Relaxed structures: NaLiCo2O4

In NaLiCo2O4, a fraction x of the Co atoms was replaced by Ti. Every composition used one cell of 8 atoms with 2 of these sites, and the atoms and the lattice relaxed.

NaLiCo2O4 (C2/m), relaxed in PBE (VASP):
{"group": "C2/m", "cell": {"a": 10.049, "b": 2.89, "c": 5.019, "beta": 99.4}, "sites": [["Co", "4i", 0.2478, 0, 0.7509], ["Li", "2a", 0, 0, 0], ["Na", "2d", 0, 0.5, 0.5], ["O", "4i", 0.147, 0.5, 0.8929], ["O", "4i", 0.1524, 0, 0.3752]]}

NaLiTi2O4 (C2/m), relaxed in PBE (VASP):
{"group": "C2/m", "cell": {"a": 10.712, "b": 2.958, "c": 5.14, "beta": 98.66}, "sites": [["Li", "2a", 0, 0, 0], ["Na", "2d", 0, 0.5, 0.5], ["O", "4i", 0.1358, 0.5, 0.8883], ["O", "4i", 0.1432, 0, 0.3758], ["Ti", "4i", 0.2491, 0, 0.7551]]}
